Relaxed structures: Ga4AlAs5

Films of Ga4AlAs5 with (010) faces were cut to different thicknesses. Each has the bulk's composition, and bare surfaces. Indices refer to the conventional cell of the ordered crystal (Cm). On the cubic axes of the simpler crystal in which Al and Ga aren't told apart, (010) is of the type {110}. The in-plane lattice was held at the bulk's, and all atoms relaxed.

The (010) surface of Ga4AlAs5 (Cm), 4.0 Å film, relaxed in r2SCAN (VASP):
20
Lattice="12.0274 -0.0071 0 -2.669 9.4496 0 0 0 15.0142" pbc="T T F"
As 10.483 0.536 6.266
As 5.145 2.422 6.292
As -0.19 4.325 6.252
As 6.462 6.208 6.27
As 1.154 8.109 6.281
Ga 3.534 0.871 7.245
Ga 10.233 2.765 7.204
Ga 4.87 4.646 7.234
Ga -0.454 6.541 7.212
Al 6.223 8.426 7.238
Ga 6.894 1.813 7.802
Al 1.544 3.705 7.776
Ga 8.213 5.593 7.769
Ga 2.885 7.493 7.81
Ga -2.479 9.374 7.781
As 1.783 1.487 8.744
As 8.502 3.381 8.733
As 3.134 5.265 8.749
As 9.824 7.144 8.723
As 4.489 9.047 8.763

The (010) surface of Ga4AlAs5 (Cm), 4.0 Å film, relaxed in PBEsol (GPAW):
20
Lattice="12.0623 -0.0041 0 -2.6744 9.4811 0 0 0 15.0142" pbc="T T F"
As 10.506 0.539 6.246
As -0.197 4.34 6.232
As 6.481 6.238 6.245
As 5.155 2.436 6.26
As 1.149 8.139 6.254
Ga 10.268 2.771 7.226
Ga 4.892 4.663 7.242
Ga -0.447 6.56 7.233
Ga 3.549 0.876 7.254
Al 6.252 8.453 7.259
Ga 6.921 1.817 7.781
Al 1.558 3.714 7.756
Ga 8.243 5.614 7.76
Ga 2.9 7.514 7.788
Ga -2.477 9.406 7.772
As 1.787 1.5 8.769
As 8.518 3.396 8.76
As 3.138 5.282 8.768
As 9.849 7.174 8.754
As 4.497 9.078 8.782

The (010) surface of Ga4AlAs5 (Cm), 6.0 Å film, relaxed in r2SCAN (VASP):
30
Lattice="12.0274 -0.0071 0 -2.669 9.4496 0 0 0 17.0284" pbc="T T F"
As 10.708 0.463 6.275
As 5.364 2.351 6.28
As 0.015 4.245 6.29
As 6.703 6.133 6.274
As 1.364 8.022 6.281
Ga 3.537 0.87 6.88
Ga 10.218 2.756 6.882
Ga 4.879 4.656 6.873
Ga -0.463 6.544 6.887
Al 6.215 8.432 6.878
Ga 11.781 0.074 8.514
As 1.81 1.481 8.514
Ga 6.442 1.973 8.514
As 8.491 3.373 8.514
Al 1.101 3.859 8.514
As 3.153 5.257 8.514
Ga 7.775 5.755 8.514
As 9.83 7.15 8.514
Ga 2.444 7.636 8.514
As 4.498 9.041 8.514
Ga 3.537 0.87 10.149
Ga 10.218 2.756 10.147
Ga -0.463 6.544 10.141
Ga 4.879 4.656 10.155
Al 6.215 8.432 10.15
As 5.364 2.351 10.748
As 0.015 4.245 10.738
As 1.364 8.022 10.748
As 10.708 0.463 10.753
As 6.703 6.133 10.754

The (010) surface of Ga4AlAs5 (Cm), 6.0 Å film, relaxed in PBEsol (GPAW):
30
Lattice="12.0623 -0.0041 0 -2.6744 9.4811 0 0 0 17.0284" pbc="T T F"
As 10.749 0.458 6.258
As 5.392 2.359 6.263
As 0.029 4.252 6.272
As 6.735 6.156 6.257
As 1.381 8.046 6.263
Ga 3.553 0.873 6.89
Ga 10.255 2.762 6.894
Ga 4.9 4.672 6.885
Ga -0.455 6.562 6.898
Al 6.244 8.459 6.9
Ga 11.794 0.085 8.514
As 1.803 1.495 8.514
Ga 6.44 1.993 8.514
As 8.505 3.394 8.514
Al 1.081 3.88 8.514
As 3.147 5.277 8.514
Ga 7.774 5.789 8.514
As 9.848 7.18 8.514
Ga 2.43 7.669 8.514
As 4.497 9.08 8.514
Ga 3.553 0.873 10.138
Ga 10.255 2.762 10.134
Ga 4.9 4.672 10.143
Ga -0.455 6.562 10.131
Al 6.244 8.459 10.128
As 10.749 0.458 10.77
As 5.392 2.359 10.765
As 0.029 4.252 10.756
As 6.735 6.156 10.771
As 1.381 8.046 10.765

The (010) surface of Ga4AlAs5 (Cm), 8.1 Å film, relaxed in r2SCAN (VASP):
40
Lattice="12.0274 -0.0071 0 -2.669 9.4496 0 0 0 19.0426" pbc="T T F"
As 10.715 0.46 6.268
As 5.37 2.347 6.273
As 0.008 4.247 6.261
As 6.706 6.126 6.265
As 1.367 8.02 6.27
Ga 3.591 0.848 6.976
Ga 10.271 2.736 6.978
Ga 4.933 4.632 6.976
Ga -0.412 6.524 6.981
Al 6.28 8.406 6.986
Ga 11.887 0.045 8.403
Ga 6.543 1.937 8.406
Al 1.185 3.833 8.384
Ga 7.875 5.719 8.401
Ga 2.54 7.609 8.406
As 1.872 1.469 8.563
As 8.556 3.353 8.57
As 3.207 5.237 8.563
As 9.894 7.128 8.567
As 4.561 9.019 8.575
As 10.555 0.509 10.48
As 5.215 2.407 10.475
As -0.118 4.298 10.468
As 6.551 6.191 10.479
As 1.207 8.081 10.473
Ga 3.195 0.998 10.641
Ga 9.888 2.881 10.637
Ga 4.539 4.773 10.639
Ga -0.805 6.666 10.636
Al 5.864 8.554 10.659
Ga 6.936 1.796 12.062
Al 1.601 3.685 12.056
Ga 8.27 5.569 12.067
Ga 2.923 7.464 12.065
Ga -2.416 9.36 12.066
As 2.027 1.405 12.778
As 8.715 3.291 12.773
As 3.367 5.188 12.774
As -1.979 7.076 12.769
As 4.687 8.968 12.782

The (010) surface of Ga4AlAs5 (Cm), 8.1 Å film, relaxed in PBEsol (GPAW):
40
Lattice="12.0623 -0.0041 0 -2.6744 9.4811 0 0 0 19.0426" pbc="T T F"
As 10.751 0.457 6.241
As 5.39 2.358 6.246
As 0.021 4.258 6.236
As 6.731 6.153 6.237
As 1.378 8.05 6.245
Ga 3.611 0.853 6.996
Ga 10.317 2.742 6.994
Ga 4.957 4.649 6.992
Ga -0.398 6.543 6.997
Al 6.318 8.431 7.017
Ga 11.912 0.05 8.391
Ga 6.552 1.947 8.393
Al 1.177 3.849 8.376
Ga 7.89 5.741 8.386
Ga 2.538 7.635 8.394
As 1.869 1.481 8.578
As 8.575 3.367 8.577
As 3.206 5.254 8.575
As 9.918 7.156 8.576
As 4.567 9.052 8.584
As 10.575 0.511 10.468
As 5.224 2.417 10.467
As -0.127 4.313 10.458
As 6.563 6.219 10.465
As 1.207 8.109 10.466
Ga 9.906 2.892 10.648
Ga -0.816 6.69 10.65
Ga 3.197 1.003 10.657
Ga 4.543 4.792 10.652
Al 5.871 8.588 10.667
Ga 6.971 1.801 12.046
Al 1.624 3.692 12.025
Ga 8.305 5.592 12.046
Ga 2.948 7.484 12.049
Ga -2.412 9.392 12.051
As 2.037 1.414 12.806
As 8.747 3.307 12.798
As 3.383 5.2 12.802
As -1.979 7.101 12.796
As 4.715 8.996 12.807
